Relaxed structures: ScAlGe

Films of ScAlGe with (100) faces were cut to different thicknesses. Each has the bulk's composition, and bare surfaces. Indices refer to the conventional cell of the ordered crystal (C2/m). The in-plane lattice was held at the bulk's, and all atoms relaxed.

ScAlGe (C2/m), relaxed in PBEsol:
{"group": "C2/m", "cell": {"a": 10.132, "b": 3.93, "c": 6.59, "beta": 125.86}, "sites": [["Al", "4i", 0.1542, 0.5, 0.0857], ["Ge", "4i", 0.1526, 0.5, 0.6881], ["Sc", "4i", 0.0726, 0, 0.3302]]}

The (100) surface of ScAlGe (C2/m), 4.1 Å film, relaxed in r2SCAN:
6
Lattice="6.6391 0 0 0 3.9477 0 0 0 15.9139" pbc="T T F"
Sc 4.831 0 6.739
Ge 2.92 1.974 6.753
Al 0.458 1.974 7.487
Al 2.532 0 8.427
Ge 0.069 0 9.161
Sc 4.798 1.974 9.174

The (100) surface of ScAlGe (C2/m), 4.1 Å film, relaxed in PBEsol:
6
Lattice="6.5901 0 0 0 3.9299 0 0 0 15.9139" pbc="T T F"
Sc 4.817 0 6.75
Ge 2.918 1.965 6.74
Al 0.451 1.965 7.49
Al 2.516 0 8.424
Ge 0.049 0 9.174
Sc 4.741 1.965 9.164

The (100) surface of ScAlGe (C2/m), 8.2 Å film, relaxed in r2SCAN:
12
Lattice="6.6391 0 0 0 3.9477 0 0 0 20.0198" pbc="T T F"
Sc 4.812 0 6.688
Al 0.376 1.974 7.066
Ge 2.979 1.974 7.136
Al 2.671 0 8.707
Ge 6.605 0 8.711
Sc 4.726 1.974 9.629
Sc 1.253 1.974 10.391
Al 3.309 0 11.312
Ge 6.013 0 11.309
Ge 3.001 1.974 12.884
Al 5.604 1.974 12.954
Sc 1.167 0 13.332

The (100) surface of ScAlGe (C2/m), 8.2 Å film, relaxed in PBEsol:
12
Lattice="6.5901 0 0 0 3.9299 0 0 0 20.0198" pbc="T T F"
Sc 4.776 0 6.709
Al 0.359 1.965 7.071
Ge 2.966 1.965 7.14
Al 2.649 0 8.714
Ge 6.549 0 8.732
Sc 4.694 1.965 9.623
Sc 1.241 1.965 10.397
Al 3.287 0 11.306
Ge 5.977 0 11.288
Ge 2.969 1.965 12.879
Al 5.577 1.965 12.948
Sc 1.16 0 13.311

The (100) surface of ScAlGe (C2/m), 12.3 Å film, relaxed in r2SCAN:
18
Lattice="6.6391 0 0 0 3.9477 0 0 0 24.1256" pbc="T T F"
Sc 4.821 0 6.69
Ge 3 1.974 7.015
Al 0.411 1.974 7.108
Al 2.598 0 8.636
Ge 6.625 0 8.742
Sc 4.702 1.974 9.497
Sc 1.192 1.974 10.636
Al 3.266 0 11.231
Ge 5.922 0 11.283
Ge 3.047 1.974 12.843
Al 5.703 1.974 12.895
Sc 1.139 0 13.49
Sc 4.267 0 14.629
Ge 2.344 1.974 15.384
Al 6.371 1.974 15.489
Al 1.919 0 17.018
Ge 5.969 0 17.111
Sc 4.148 1.974 17.436

The (100) surface of ScAlGe (C2/m), 12.3 Å film, relaxed in PBEsol:
18
Lattice="6.5901 0 0 0 3.9299 0 0 0 24.1256" pbc="T T F"
Sc 4.792 0 6.728
Ge 2.991 1.965 7.037
Al 0.397 1.965 7.125
Al 2.589 0 8.659
Ge 6.572 0 8.771
Sc 4.676 1.965 9.512
Sc 1.188 1.965 10.628
Al 3.251 0 11.24
Ge 5.897 0 11.283
Ge 3.006 1.965 12.842
Al 5.652 1.965 12.886
Sc 1.125 0 13.498
Sc 4.227 0 14.614
Ge 2.331 1.965 15.355
Al 6.314 1.965 15.467
Al 1.916 0 17.001
Ge 5.912 0 17.088
Sc 4.111 1.965 17.398

The (100) surface of ScAlGe (C2/m), 16.4 Å film, relaxed in r2SCAN:
24
Lattice="6.6391 0 0 0 3.9477 0 0 0 28.2315" pbc="T T F"
Sc 4.808 0 6.672
Ge 2.995 1.974 7.023
Al 0.396 1.974 7.082
Al 2.588 0 8.632
Ge 6.606 0 8.723
Sc 4.685 1.974 9.525
Sc 1.185 1.974 10.597
Al 3.261 0 11.224
Ge 5.935 0 11.25
Ge 3.019 1.974 12.829
Al 5.617 1.974 12.85
Sc 1.107 0 13.455
Sc 4.212 0 14.776
Ge 2.301 1.974 15.402
Al 6.342 1.974 15.382
Al 2.059 0 17.008
Ge 6.024 0 16.982
Sc 4.135 1.974 17.635
Sc 0.635 1.974 18.707
Ge 5.353 0 19.509
Al 2.731 0 19.599
Al 4.923 1.974 21.149
Ge 2.325 1.974 21.209
Sc 0.512 0 21.559

The (100) surface of ScAlGe (C2/m), 16.4 Å film, relaxed in PBEsol:
24
Lattice="6.5901 0 0 0 3.9299 0 0 0 28.2315" pbc="T T F"
Sc 4.784 0 6.723
Al 0.388 1.965 7.112
Ge 2.99 1.965 7.058
Al 2.585 0 8.668
Ge 6.559 0 8.764
Sc 4.665 1.965 9.549
Sc 1.186 1.965 10.608
Al 3.248 0 11.246
Ge 5.911 0 11.263
Ge 2.985 1.965 12.847
Al 5.58 1.965 12.855
Sc 1.102 0 13.471
Sc 4.179 0 14.76
Ge 2.296 1.965 15.385
Al 6.29 1.965 15.377
Al 2.033 0 16.985
Ge 5.959 0 16.969
Sc 4.095 1.965 17.623
Sc 0.615 1.965 18.682
Ge 5.311 0 19.467
Al 2.696 0 19.563
Al 4.893 1.965 21.119
Ge 2.291 1.965 21.173
Sc 0.496 0 21.508
